Crystal record: SrRhNiBiSb (Pma2)

SrRhNiBiSb was modelled from SrRhNiSb2 (P4/nmm) by making a 2 + 2 superlattice of Sb and Bi (110) planes (on the ordered crystal's own axes).

How was it computed?
r2SCAN: meta-GGA DFT (VASP), gave the structure
PBEsol: plane-wave DFT (VASP), relaxed for itself
SevenNet-l3i5: machine-learned potential, relaxed for itself

Computing times, on virtual CPUs of a shared Intel Xeon server
Method | k-points | One run
r2SCAN (VASP) | 6×6×3 | 9 min on 16 CPUs
PBEsol (VASP) | 6×6×3 | 3.1 min on 16 CPUs
mBEEF (VASP) | 6×6×3 | 11 min on 16 CPUs
SevenNet-l3i5 | n/a | under 1 s on 1 CPU
One run is the wall time to compute the 20-atom cell from scratch, at fixed geometry with those k-points, plus any analysis of its bands, orbitals and charges, which differs between methods.

The properties listed below are for a state with no moment on Ni. The density of states is a broadened average over interpolated bands, and can be 20% or more from the value at the Fermi level itself.

Where are the atoms?
The crystal is orthorhombic (Pma2). Its primitive cell in extended XYZ format, in Å:
20
Lattice="0 6.4122 0 0 0 6.6881 10.386 0 0" pbc="T T T"
Ni 3.981 4.809 1.794
Ni 3.912 1.603 4.898
Ni 6.405 1.603 1.794
Ni 6.474 4.809 4.898
Sr 7.841 4.809 1.704
Sr 7.827 1.603 4.986
Sr 2.545 1.603 1.704
Sr 2.558 4.809 4.986
Rh 0 0 6.576
Rh 0 3.206 3.448
Rh 0 3.206 6.576
Rh 0 0 3.448
Bi 5.193 0 6.688
Bi 5.193 3.206 6.688
Bi 1.36 4.809 1.662
Bi 9.026 1.603 1.662
Sb 5.193 3.206 3.354
Sb 5.193 0 3.354
Sb 1.397 1.603 5.019
Sb 8.989 4.809 5.019

What does the calculation predict?
Property | Method and value
Formation energy (eV/atom) | r2SCAN gives −0.552, PBEsol gives −0.515, SevenNet-l3i5 gives −0.514
Volume per atom (Å³) | r2SCAN gives 22.27, PBEsol gives 21.70, SevenNet-l3i5 gives 22.90
Bulk modulus (GPa) | SevenNet-l3i5 gives 69
Density of states within 0.4 eV of E_F (states/eV per atom) | r2SCAN gives 0.59, PBEsol gives 0.61

It has no band gap in r2SCAN, and the states at the Fermi level are mainly Rh d and Ni d.

What is known of its stability?
At 0 K, SevenNet-l3i5 finds no imaginary vibration in a supercell of 80 atoms.